Relaxed structures: Ba3Hg10In

One point defect at a time was put into Ba3Hg10In: Ba vacancy (18-fold site); In-on-Hg antisite (11-fold site). The perfect cell has 28 atoms. Its lattice was held, and the atoms relaxed.

A neutral Ba vacancy (18-fold site) in Ba3Hg10In (C2/m), 28-atom cell, relaxed in r2SCAN:
{"group": "C2/m", "cell": {"a": 16.102, "b": 10.026, "c": 10.54, "beta": 108.93}, "sites": [["Ba", "2c", 0, 0, 0.5], ["Ba", "4i", 0.2015, 0.5, 0.3465], ["Ba", "4i", 0.2064, 0.5, 0.8584], ["Hg", "8j", 0.0002, 0.3172, 0.7536], ["Hg", "8j", 0.1342, 0.2792, 0.0679], ["Hg", "8j", 0.1402, 0.2911, 0.5718], ["Hg", "8j", 0.1611, 0.1449, 0.8298], ["Hg", "8j", 0.1614, 0.1441, 0.3344], ["In", "2b", 0, 0.5, 0], ["In", "2d", 0, 0.5, 0.5]]}

A neutral Ba vacancy (18-fold site) in Ba3Hg10In (C2/m), 28-atom cell, relaxed in PBEsol:
{"group": "C2/m", "cell": {"a": 15.799, "b": 9.896, "c": 10.342, "beta": 108.91}, "sites": [["Ba", "2c", 0, 0, 0.5], ["Ba", "4i", 0.2013, 0.5, 0.347], ["Ba", "4i", 0.2059, 0.5, 0.8574], ["Hg", "8j", 0.0005, 0.3169, 0.7528], ["Hg", "8j", 0.1344, 0.2799, 0.0679], ["Hg", "8j", 0.1404, 0.2907, 0.5717], ["Hg", "8j", 0.1616, 0.1441, 0.3342], ["Hg", "8j", 0.1625, 0.1448, 0.8306], ["In", "2b", 0, 0.5, 0], ["In", "2d", 0, 0.5, 0.5]]}

A neutral In-on-Hg antisite (11-fold site) in Ba3Hg10In (C2/m), 28-atom cell, relaxed in r2SCAN:
28
Lattice="-2.6233 -5.0128 7.6114 -2.6233 5.0128 7.6114 -10.5397 0 -0.016" pbc="T T T"
Hg -7.895 -1.42 2.359
Hg -2.635 -1.431 2.41
Hg -7.898 1.45 2.464
Hg -2.633 1.453 2.489
Ba -10.534 -0.041 4.493
Ba -5.268 -0.002 4.541
Hg -7.892 -2.149 5.352
Hg -2.631 -2.14 5.404
Hg -7.901 2.148 5.503
Hg -2.623 2.146 5.513
Ba -7.88 -4.924 7.604
Ba -2.636 -4.924 7.611
Hg -10.528 -1.864 7.599
Hg -5.258 -1.852 7.607
In -13.147 -0.067 7.613
In -7.909 -0.067 7.585
In -10.528 1.836 7.599
Hg -5.258 1.806 7.607
Hg -13.155 2.148 9.695
Hg -7.893 2.146 9.702
Hg -13.164 -2.149 9.847
Hg -7.885 -2.14 9.811
Ba -10.522 -0.041 10.706
Ba -5.249 -0.002 10.674
Hg -13.158 1.45 12.735
Hg -7.884 1.453 12.726
Hg -13.161 -1.42 12.84
Hg -7.881 -1.431 12.805

A neutral In-on-Hg antisite (11-fold site) in Ba3Hg10In (C2/m), 28-atom cell, relaxed in PBEsol:
28
Lattice="-2.5726 -4.9481 7.4688 -2.5726 4.9481 7.4688 -10.3415 0 -0.0177" pbc="T T T"
Hg -7.746 -1.399 2.329
Hg -2.587 -1.423 2.378
Hg -7.749 1.438 2.408
Hg -2.585 1.431 2.443
Ba -10.335 -0.031 4.395
Ba -5.167 -0.004 4.445
Hg -7.744 -2.112 5.266
Hg -2.578 -2.106 5.313
Hg -7.753 2.113 5.387
Hg -2.571 2.109 5.402
In -7.719 -0.061 7.444
Ba -7.714 -4.872 7.46
Ba -2.602 -4.872 7.469
Hg -10.329 -1.799 7.456
Hg -5.158 -1.836 7.464
In -2.597 -0.061 7.484
In -10.329 1.791 7.456
Hg -5.158 1.785 7.464
Hg -12.905 2.113 9.524
Hg -7.745 2.109 9.527
Hg -12.913 -2.112 9.646
Hg -7.738 -2.106 9.616
Ba -10.323 -0.031 10.516
Ba -5.148 -0.004 10.484
Hg -12.908 1.438 12.503
Hg -7.731 1.431 12.486
Hg -12.911 -1.399 12.582
Hg -7.729 -1.423 12.551
